Monoclinic RuCoNi2 from first principles

The starting structure is that of Co (P6_3/mmc), with 1/2 of the Co replaced by Ni and 1/4 of the Co replaced by Ru in one ordered arrangement.

The geometry is from PBE (VASP, 450 eV cutoff) under symmetry constraints. Single-point runs followed with r2SCAN (VASP) and all-electron LDA (FLEUR). Values from the machine-learned potential SevenNet-l3i5 follow a separate relaxation.

Computing times, on virtual CPUs of a shared server
Method | k-points | One run
PBE (VASP) | 9×9×9 | not given
LDA (FLEUR) | 9×9×9 | 30 min on 8 CPUs
r2SCAN (VASP) | 9×9×9 | not given
SevenNet-l3i5 | n/a | under 1 s on 1 CPU
One run is the wall time to compute the 8-atom cell from scratch, at fixed geometry with those k-points, plus any analysis of its bands, orbitals and charges, which differs between methods.

The density of states is a broadened average over interpolated bands, and can be 20% or more from the value at the Fermi level itself. Bulk RuCoNi2 was computed with parallel spins. At its relaxed geometry under PBE, one antiparallel start ends about 55 meV per magnetic atom higher, and no other order was tried. The k-mesh alone can make changes of about 3% in the density of states, so its trend here is hardly resolved.

The crystal is monoclinic, Cc (No. 9), with a = 5.118 Å, b = 8.892 Å, c = 4.816 Å, β = 121.2°. Its sites are Co 4a (0.256, 0.210, 0.755); Ni 4a (0.499, 0.042, 0.248), 4a (0.244, 0.291, 0.243); Ru 4a (0.001, 0.045, 0.253).

Property | Method and value
Formation energy (eV/atom) | PBE gives 0.105, SevenNet-l3i5 gives 0.086
Spin moment per atom (μB) | PBE gives 0.75, r2SCAN gives 1.01, LDA gives 0.62
Volume per atom (Å³) | PBE gives 11.72, SevenNet-l3i5 gives 11.55
Bulk modulus (GPa) | SevenNet-l3i5 gives 233
Density of states at E_F (states/eV per atom) | PBE gives 1.45, r2SCAN gives 1.06, LDA gives 1.58

It has no band gap in PBE, and the states at the Fermi level are mainly Ni d, Co d and Ru d.

At 0 K, SevenNet-l3i5 finds no imaginary vibration in a supercell of 64 atoms. In PBE it is unstable against its elements.